Relaxed structures: BaPdZn2

In BaPdZn2, one Pd atom in 8 was replaced by Co, Ag or Pt. All runs used one cell of 32 atoms, in which the atoms and the lattice relaxed.

BaPdZn2 (Cmcm), relaxed in HSE06:
{"group": "Cmcm", "cell": {"a": 4.232, "b": 11.544, "c": 7.837}, "sites": [["Ba", "4c", 0, 0.0498, 0.75], ["Pd", "4c", 0, 0.2181, 0.25], ["Zn", "8f", 0, 0.3169, 0.5592]]}

Co substituting for Pd in BaPdZn2 (Cmcm), 1 in 8, relaxed in r2SCAN:
{"group": "Fmm2", "cell": {"a": 8.434, "b": 15.142, "c": 23.22}, "sites": [["Ba", "4a", 0, 0, 0.3957], ["Ba", "4a", 0, 0, 0.8993], ["Ba", "8b", 0.25, 0.25, 0.1014], ["Ba", "8c", 0, 0.249, 0.8497], ["Ba", "8d", 0.2479, 0, 0.1497], ["Co", "4a", 0, 0, 0.2672], ["Pd", "4a", 0, 0, 0.7666], ["Pd", "8b", 0.25, 0.25, 0.2346], ["Pd", "8c", 0, 0.2495, 0.9839], ["Pd", "8d", 0.25, 0, 0.5157], ["Zn", "8c", 0, 0.0944, 0.5316], ["Zn", "8c", 0, 0.0947, 0.0327], ["Zn", "8c", 0, 0.1493, 0.2205], ["Zn", "8c", 0, 0.1554, 0.719], ["Zn", "16e", 0.2403, 0.0902, 0.2813], ["Zn", "16e", 0.2495, 0.1554, 0.4671]]}

Co substituting for Pd in BaPdZn2 (Cmcm), 1 in 8, relaxed in PBEsol:
{"group": "Fmm2", "cell": {"a": 8.41, "b": 14.926, "c": 22.667}, "sites": [["Ba", "4a", 0, 0, 0.3963], ["Ba", "4a", 0, 0, 0.9005], ["Ba", "8b", 0.25, 0.25, 0.1], ["Ba", "8c", 0, 0.2486, 0.8487], ["Ba", "8d", 0.2471, 0, 0.1511], ["Co", "4a", 0, 0, 0.2679], ["Pd", "4a", 0, 0, 0.7669], ["Pd", "8b", 0.25, 0.25, 0.2342], ["Pd", "8c", 0, 0.2492, 0.9838], ["Pd", "8d", 0.2499, 0, 0.5158], ["Zn", "8c", 0, 0.0943, 0.5334], ["Zn", "8c", 0, 0.0944, 0.0347], ["Zn", "8c", 0, 0.1497, 0.2189], ["Zn", "8c", 0, 0.1554, 0.7165], ["Zn", "16e", 0.2407, 0.0907, 0.2835], ["Zn", "16e", 0.2491, 0.1555, 0.465]]}

Co substituting for Pd in BaPdZn2 (Cmcm), 1 in 8, relaxed in HSE06:
{"group": "Fmm2", "cell": {"a": 8.485, "b": 15.454, "c": 23.096}, "sites": [["Ba", "4a", 0, 0, 0.3552], ["Ba", "4a", 0, 0, 0.85], ["Ba", "8b", 0.25, 0.25, 0.1492], ["Ba", "8c", 0, 0.249, 0.9007], ["Ba", "8d", 0.2465, 0, 0.5992], ["Co", "4a", 0, 0, 0.483], ["Pd", "4a", 0, 0, 0.9835], ["Pd", "8b", 0.25, 0.25, 0.0154], ["Pd", "8c", 0, 0.2495, 0.7658], ["Pd", "8d", 0.2499, 0, 0.7345], ["Zn", "8c", 0, 0.0943, 0.2177], ["Zn", "8c", 0, 0.0949, 0.7164], ["Zn", "8c", 0, 0.1495, 0.5303], ["Zn", "8c", 0, 0.1551, 0.0318], ["Zn", "16e", 0.2398, 0.0903, 0.4676], ["Zn", "16e", 0.2494, 0.155, 0.2839]]}

Ag substituting for Pd in BaPdZn2 (Cmcm), 1 in 8, relaxed in r2SCAN:
{"group": "Fmm2", "cell": {"a": 8.402, "b": 15.463, "c": 23.257}, "sites": [["Ag", "4a", 0, 0, 0.2648], ["Ba", "4a", 0, 0, 0.4025], ["Ba", "4a", 0, 0, 0.8984], ["Ba", "8b", 0.25, 0.25, 0.1009], ["Ba", "8c", 0, 0.2492, 0.3514], ["Ba", "8d", 0.2458, 0, 0.6479], ["Pd", "4a", 0, 0, 0.7651], ["Pd", "8b", 0.25, 0.25, 0.234], ["Pd", "8c", 0, 0.25, 0.9846], ["Pd", "8d", 0.2494, 0, 0.5156], ["Zn", "8c", 0, 0.0949, 0.0317], ["Zn", "8c", 0, 0.0961, 0.5331], ["Zn", "8c", 0, 0.1548, 0.7173], ["Zn", "8c", 0, 0.1573, 0.2158], ["Zn", "16e", 0.245, 0.0979, 0.783], ["Zn", "16e", 0.2498, 0.155, 0.9682]]}

Ag substituting for Pd in BaPdZn2 (Cmcm), 1 in 8, relaxed in PBEsol:
{"group": "Fmm2", "cell": {"a": 8.393, "b": 15.214, "c": 22.691}, "sites": [["Ag", "4a", 0, 0, 0.0148], ["Ba", "4a", 0, 0, 0.1536], ["Ba", "4a", 0, 0, 0.6499], ["Ba", "8b", 0.25, 0.25, 0.3496], ["Ba", "8c", 0, 0.2491, 0.1001], ["Ba", "8d", 0.2453, 0, 0.3993], ["Pd", "4a", 0, 0, 0.5153], ["Pd", "8b", 0.25, 0.25, 0.4839], ["Pd", "8c", 0, 0.2499, 0.2342], ["Pd", "8d", 0.2495, 0, 0.266], ["Zn", "8c", 0, 0.0948, 0.7839], ["Zn", "8c", 0, 0.0959, 0.285], ["Zn", "8c", 0, 0.1551, 0.4655], ["Zn", "8c", 0, 0.1573, 0.9635], ["Zn", "16e", 0.2453, 0.0972, 0.5351], ["Zn", "16e", 0.2497, 0.155, 0.7161]]}

Ag substituting for Pd in BaPdZn2 (Cmcm), 1 in 8, relaxed in HSE06:
{"group": "Fmm2", "cell": {"a": 8.47, "b": 15.737, "c": 23.188}, "sites": [["Ag", "4a", 0, 0, 0.2644], ["Ba", "4a", 0, 0, 0.4033], ["Ba", "4a", 0, 0, 0.8992], ["Ba", "8b", 0.25, 0.25, 0.1003], ["Ba", "8c", 0, 0.2491, 0.351], ["Ba", "8d", 0.2451, 0, 0.6483], ["Pd", "4a", 0, 0, 0.7647], ["Pd", "8b", 0.25, 0.25, 0.2344], ["Pd", "8c", 0, 0.2495, 0.985], ["Pd", "8d", 0.2492, 0, 0.5152], ["Zn", "8c", 0, 0.0946, 0.0331], ["Zn", "8c", 0, 0.0963, 0.5342], ["Zn", "8c", 0, 0.155, 0.7159], ["Zn", "8c", 0, 0.1578, 0.2144], ["Zn", "16e", 0.244, 0.0981, 0.7843], ["Zn", "16e", 0.2498, 0.1551, 0.467]]}

Pt substituting for Pd in BaPdZn2 (Cmcm), 1 in 8, relaxed in r2SCAN:
{"group": "Fmm2", "cell": {"a": 8.411, "b": 15.351, "c": 23.206}, "sites": [["Ba", "4a", 0, 0, 0.3987], ["Ba", "4a", 0, 0, 0.8999], ["Ba", "8b", 0.25, 0.25, 0.1008], ["Ba", "8c", 0, 0.2498, 0.8507], ["Ba", "8d", 0.2495, 0, 0.1495], ["Pd", "4a", 0, 0, 0.7666], ["Pd", "8b", 0.25, 0.25, 0.234], ["Pd", "8c", 0, 0.2496, 0.9838], ["Pd", "8d", 0.25, 0, 0.5163], ["Pt", "4a", 0, 0, 0.2645], ["Zn", "8c", 0, 0.0953, 0.0327], ["Zn", "8c", 0, 0.0953, 0.532], ["Zn", "8c", 0, 0.1546, 0.7181], ["Zn", "8c", 0, 0.155, 0.2171], ["Zn", "16e", 0.2495, 0.095, 0.2824], ["Zn", "16e", 0.2497, 0.1548, 0.4677]]}

Pt substituting for Pd in BaPdZn2 (Cmcm), 1 in 8, relaxed in PBEsol:
{"group": "Fmm2", "cell": {"a": 8.401, "b": 15.104, "c": 22.666}, "sites": [["Ba", "4a", 0, 0, 0.4], ["Ba", "4a", 0, 0, 0.9009], ["Ba", "8b", 0.25, 0.25, 0.0996], ["Ba", "8c", 0, 0.2498, 0.8496], ["Ba", "8d", 0.2494, 0, 0.1507], ["Pd", "4a", 0, 0, 0.7664], ["Pd", "8b", 0.25, 0.25, 0.2341], ["Pd", "8c", 0, 0.2498, 0.9839], ["Pd", "8d", 0.25, 0, 0.5162], ["Pt", "4a", 0, 0, 0.2646], ["Zn", "8c", 0, 0.095, 0.0345], ["Zn", "8c", 0, 0.095, 0.5341], ["Zn", "8c", 0, 0.155, 0.7159], ["Zn", "8c", 0, 0.1554, 0.2151], ["Zn", "16e", 0.2498, 0.0949, 0.2844], ["Zn", "16e", 0.2498, 0.1551, 0.4657]]}
